Relaxed structures: AgAlSe2

In AgAlSe2, every Ag atom was replaced by Cu or Au. Each began in the structure of AgAlSe2, and the atoms and the lattice relaxed within its symmetry.

AgAlSe2 (P42/m), relaxed in vdW-DF2 (VASP):
{"group": "P4_2/m", "cell": {"a": 6.512, "c": 6.375}, "sites": [["Ag", "2c", 0, 0.5, 0], ["Al", "2e", 0, 0, 0.25], ["Se", "4j", 0.1765, 0.769, 0.5]]}

CuAlSe2 (P42/m), relaxed in LDA (GPAW):
{"group": "P4_2/m", "cell": {"a": 5.563, "c": 6.038}, "sites": [["Al", "2e", 0, 0, 0.25], ["Cu", "2c", 0, 0.5, 0], ["Se", "4j", 0.2025, 0.7289, 0.5]]}

CuAlSe2 (P42/m), relaxed in vdW-DF2 (VASP):
{"group": "P4_2/m", "cell": {"a": 6.11, "c": 6.429}, "sites": [["Al", "2e", 0, 0, 0.25], ["Cu", "2c", 0, 0.5, 0], ["Se", "4j", 0.1989, 0.7628, 0.5]]}

AuAlSe2 (P42/m), relaxed in vdW-DF2 (VASP):
{"group": "P4_2/m", "cell": {"a": 6.35, "c": 6.52}, "sites": [["Al", "2e", 0, 0, 0.25], ["Au", "2c", 0, 0.5, 0], ["Se", "4j", 0.1794, 0.7638, 0.5]]}

AuAlSe2 (P42/m), held on the lattice of AgAlSe2, relaxed in LDA (GPAW):
{"group": "P4_2/m", "cell": {"a": 5.88, "c": 6.045}, "sites": [["Al", "2e", 0, 0, 0.25], ["Au", "2c", 0, 0.5, 0], ["Se", "4j", 0.1824, 0.7366, 0.5]]}

AuAlSe2 (P42/m), held on the lattice of AgAlSe2, relaxed in vdW-DF2 (VASP):
{"group": "P4_2/m", "cell": {"a": 6.513, "c": 6.375}, "sites": [["Al", "2e", 0, 0, 0.25], ["Au", "2c", 0, 0.5, 0], ["Se", "4j", 0.1843, 0.7733, 0.5]]}
